Relaxed structures: CaAl2CGe

One point defect at a time was put into CaAl2CGe: Ca vacancy; Al vacancy (4-fold site); Ge vacancy. The perfect cell has 30 atoms. Its lattice was held, and the atoms relaxed.

CaAl2CGe (P3m1), relaxed in PBE (VASP):
{"group": "P3m1", "cell": {"a": 3.846, "c": 6.775}, "sites": [["Al", "1b", "1/3", "2/3", 0.5958], ["Al", "1c", "2/3", "1/3", 0.3498], ["C", "1b", "1/3", "2/3", 0.2868], ["Ca", "1a", 0, 0, 0.0268], ["Ge", "1c", "2/3", "1/3", 0.7409]]}

A neutral Ca vacancy in CaAl2CGe (P3m1), 30-atom cell, relaxed in PBE (VASP):
{"group": "P31m", "cell": {"a": 6.662, "c": 13.55}, "sites": [["Al", "3c", 0, 0.3448, 0.2016], ["Al", "3c", 0, 0.3481, 0.7056], ["Al", "3c", 0, 0.6694, 0.3227], ["Al", "3c", 0, 0.6935, 0.8351], ["C", "3c", 0, 0.3335, 0.3564], ["C", "3c", 0, 0.3437, 0.8562], ["Ca", "1a", 0, 0, 0.4817], ["Ca", "2b", "1/3", "2/3", 0.4871], ["Ca", "2b", "1/3", "2/3", 0.9837], ["Ge", "3c", 0, 0.6788, 0.629], ["Ge", "3c", 0, 0.6846, 0.1237]]}

A neutral Al vacancy (4-fold site) in CaAl2CGe (P3m1), 30-atom cell, relaxed in PBE (VASP):
{"group": "P31m", "cell": {"a": 6.662, "c": 13.55}, "sites": [["Al", "1a", 0, 0, 0.1974], ["Al", "2b", "1/3", "2/3", 0.2059], ["Al", "2b", "1/3", "2/3", 0.6997], ["Al", "3c", 0, 0.3053, 0.8217], ["Al", "3c", 0, 0.3238, 0.3252], ["C", "1a", 0, 0, 0.3519], ["C", "1a", 0, 0, 0.8779], ["C", "2b", "1/3", "2/3", 0.3595], ["C", "2b", "1/3", "2/3", 0.8529], ["Ca", "3c", 0, 0.6458, 0.4862], ["Ca", "3c", 0, 0.6651, 0.9817], ["Ge", "3c", 0, 0.2716, 0.634], ["Ge", "3c", 0, 0.3372, 0.1293]]}

A neutral Ge vacancy in CaAl2CGe (P3m1), 30-atom cell, relaxed in PBE (VASP):
{"group": "P31m", "cell": {"a": 6.662, "c": 13.55}, "sites": [["Al", "1a", 0, 0, 0.3279], ["Al", "1a", 0, 0, 0.8407], ["Al", "2b", "1/3", "2/3", 0.3262], ["Al", "2b", "1/3", "2/3", 0.8202], ["Al", "3c", 0, 0.668, 0.2034], ["Al", "3c", 0, 0.7221, 0.6981], ["C", "3c", 0, 0.6644, 0.3577], ["C", "3c", 0, 0.676, 0.8535], ["Ca", "3c", 0, 0.3363, 0.4852], ["Ca", "3c", 0, 0.3422, 0.9868], ["Ge", "1a", 0, 0, 0.1287], ["Ge", "2b", "1/3", "2/3", 0.1312], ["Ge", "2b", "1/3", "2/3", 0.632]]}
